Relaxed structures: MgSnS2

One point defect at a time was put into MgSnS2: S vacancy (next to 6 Mg); S interstitial. The perfect cell has 24 atoms. Its lattice was held, and the atoms relaxed.

A neutral S vacancy (next to 6 Mg) in MgSnS2 (Pmmm), 24-atom cell, relaxed in r2SCAN (VASP):
{"group": "Fmmm", "cell": {"a": 7.655, "b": 11.229, "c": 23.782}, "sites": [["Mg", "8h", 0, 0.2413, 0.5], ["Mg", "16n", 0.2085, 0, 0.4199], ["S", "4b", 0, 0, 0.5], ["S", "8f", 0.25, 0.25, 0.25], ["S", "8i", 0, 0, 0.1049], ["S", "8i", 0, 0, 0.3437], ["S", "16j", 0.25, 0.25, 0.0706], ["Sn", "8d", 0.25, 0, 0.25], ["Sn", "16m", 0, 0.2214, 0.1613]]}

A neutral S vacancy (next to 6 Mg) in MgSnS2 (Pmmm), 24-atom cell, relaxed in PBEsol (VASP):
{"group": "Fmmm", "cell": {"a": 7.622, "b": 11.139, "c": 23.552}, "sites": [["Mg", "8h", 0, 0.2428, 0.5], ["Mg", "16n", 0.2105, 0, 0.4198], ["S", "4b", 0, 0, 0.5], ["S", "8f", 0.25, 0.25, 0.25], ["S", "8i", 0, 0, 0.1098], ["S", "8i", 0, 0, 0.3426], ["S", "16j", 0.25, 0.25, 0.0711], ["Sn", "8d", 0.25, 0, 0.25], ["Sn", "16m", 0, 0.2259, 0.1622]]}

A neutral S interstitial in MgSnS2 (Pmmm), 24-atom cell, relaxed in r2SCAN (VASP):
25
Lattice="-3.8273 5.6144 0 -3.8273 -5.6144 0 -3.8273 0 11.8911" pbc="T T T"
Sn -5.741 2.776 1.366
S -1.914 -0.35 1.89
Sn -5.741 -2.841 1.961
S -5.741 -0.32 2.069
Sn -7.696 -0.145 4.147
Sn -3.786 -0.145 4.147
S -4.249 -2.94 4.174
S -3.406 2.674 4.174
S -5.741 2.758 4.164
Mg -5.741 -2.863 6.236
S -5.741 -5.404 6.337
S -5.741 -0.018 6.303
Mg -5.741 2.487 6.518
S -7.648 -2.601 7.934
S -7.662 3.013 7.934
Mg -7.683 0.006 7.995
Mg -3.799 0.006 7.995
Mg -5.741 -2.745 9.667
S -9.568 0.268 9.713
S -5.741 0.42 9.722
Mg -5.741 3.013 9.749
S -7.608 -2.275 11.336
S -7.701 3.339 11.336
Sn -7.677 -5.375 11.809
Sn -7.633 0.239 11.809

A neutral S interstitial in MgSnS2 (Pmmm), 24-atom cell, relaxed in PBEsol (VASP):
25
Lattice="-3.8108 5.5693 0 -3.8108 -5.5693 0 -3.8108 0 11.7759" pbc="T T T"
Sn -5.716 2.724 1.387
Sn -5.716 -2.852 1.829
S -1.905 -0.331 1.91
S -5.716 -0.301 2.031
S -4.237 -2.991 4.077
Sn -7.673 -0.178 4.097
Sn -3.76 -0.178 4.097
S -3.385 2.578 4.077
S -5.716 2.689 4.092
Mg -5.716 -2.831 6.153
S -5.716 -0.032 6.238
S -9.527 0.173 6.263
Mg -5.716 2.503 6.447
S -7.608 -2.592 7.871
Mg -7.645 0.055 7.928
Mg -3.788 0.055 7.928
S -7.635 2.978 7.871
Mg -5.716 -2.623 9.604
S -5.716 0.377 9.647
Mg -5.716 3.007 9.648
S -9.527 0.301 9.653
S -7.606 -2.246 11.267
S -7.637 3.323 11.267
Sn -7.629 -5.286 11.726
Sn -7.614 0.283 11.726
